Relaxed structures: SnSiGe2

In SnSiGe2, one Sn atom in 7 was replaced by Al or Sb. All runs used one cell of 28 atoms, in which the atoms and the lattice relaxed.

Al substituting for Sn in SnSiGe2 (R3m), 1 in 7, relaxed in PBEsol (GPAW):
{"group": "R3", "cell": {"a": 10.796, "c": 20.334}, "sites": [["Al", "3a", 0, 0, 0.0035], ["Ge", "3a", 0, 0, 0.1263], ["Ge", "3a", 0, 0, 0.6176], ["Ge", "9b", 0.0476, 0.2382, 0.7972], ["Ge", "9b", 0.0485, 0.239, 0.2846], ["Ge", "9b", 0.1424, 0.7149, 0.1309], ["Ge", "9b", 0.1542, 0.7104, 0.6186], ["Si", "3a", 0, 0, 0.4999], ["Si", "9b", 0.0467, 0.2354, 0.1669], ["Si", "9b", 0.143, 0.714, 0.5012], ["Sn", "9b", 0.0532, 0.242, 0.6673], ["Sn", "9b", 0.1401, 0.7155, 0.0009]]}

Sb substituting for Sn in SnSiGe2 (R3m), 1 in 7, relaxed in PBEsol (GPAW):
{"group": "R3", "cell": {"a": 10.905, "c": 20.332}, "sites": [["Ge", "3a", 0, 0, 0.3819], ["Ge", "3a", 0, 0, 0.867], ["Ge", "9b", 0.0465, 0.8092, 0.5347], ["Ge", "9b", 0.0479, 0.8063, 0.0493], ["Ge", "9b", 0.1425, 0.4284, 0.8688], ["Ge", "9b", 0.1451, 0.4283, 0.3824], ["Sb", "3a", 0, 0, 0.0004], ["Si", "3a", 0, 0, 0.4996], ["Si", "9b", 0.0471, 0.8106, 0.1673], ["Si", "9b", 0.1418, 0.4266, 0.5003], ["Sn", "9b", 0.0501, 0.8126, 0.6651], ["Sn", "9b", 0.1416, 0.429, 0.999]]}
